Computed properties of BSi2Bi (I-42d)

BSi2Bi was built from BSi2As (I-42d) by replacing As by Bi.

How was it computed?
Structure relaxed by r2SCAN in our DFT code. Relaxed separately: PBEsol (our DFT code), the machine-learned potential SevenNet-0 and vdW-DF2 (VASP).

Computing times, on virtual CPUs of a shared AMD EPYC server
Method | k-points | One run
r2SCAN (our DFT code) | 10×10×10 | 1.8 min on 1 CPU
r2SCAN (VASP) | 10×10×10 | not given
PBEsol (our DFT code) | 10×10×10 | 68 s on 1 CPU
vdW-DF2 (VASP) | 10×10×10 | not given
MS2 (VASP) | 10×10×10 | not given
HSEsol+SOC (our DFT code) | 6×6×6 | 5 min on 12 CPUs
HSE06 (our DFT code) | 10×10×10 | 2.3 min on 16 CPUs
SevenNet-0 | n/a | under 1 s on 1 CPU
One run is the wall time to compute the 8-atom cell from scratch, at fixed geometry with those k-points, plus any analysis of its bands, orbitals and charges, which differs between methods.

vdW-DF2 is the second nonlocal van der Waals functional, made for molecules. The density of states is a broadened average over interpolated bands, and can be 20% or more from the value at the Fermi level itself.

Where are the atoms?
data_BSi2Bi
_symmetry_space_group_name_H-M 'I-42d'
_symmetry_Int_Tables_number 122
_cell_length_a 5.451
_cell_length_b 5.451
_cell_length_c 10.472
_cell_angle_alpha 90
_cell_angle_beta 90
_cell_angle_gamma 90
loop_
_atom_site_label
_atom_site_fract_x
_atom_site_fract_y
_atom_site_fract_z
B1 0 0 0
Si1 0.25 0.3504 0.375
Bi1 0 0 0.5

What does the calculation predict?
Formation energy (eV/atom): r2SCAN gives 0.297, PBEsol gives 0.272, SevenNet-0 gives 0.234, vdW-DF2 gives 0.360
Volume per atom (Å³): r2SCAN gives 19.45, PBEsol gives 19.14, SevenNet-0 gives 20.29, vdW-DF2 gives 21.14
Bulk modulus (GPa): PBEsol gives 88
Density of states at E_F (states/eV per atom): r2SCAN gives 0.12, PBEsol gives 0.16, vdW-DF2 gives 0.12
Shear modulus (GPa): PBEsol gives 50
Debye temperature from elasticity (K): PBEsol gives 357

It has no band gap in r2SCAN, and the states at the Fermi level are mainly Si p, Bi p and B p. It has none in HSE06 either.

What is known of its stability?
At 0 K, PBEsol finds no imaginary vibration at the zone centre, though SevenNet-0 finds it unstable, with imaginary vibration at the zone centre (down to 85i cm⁻¹). In r2SCAN it is unstable against its elements.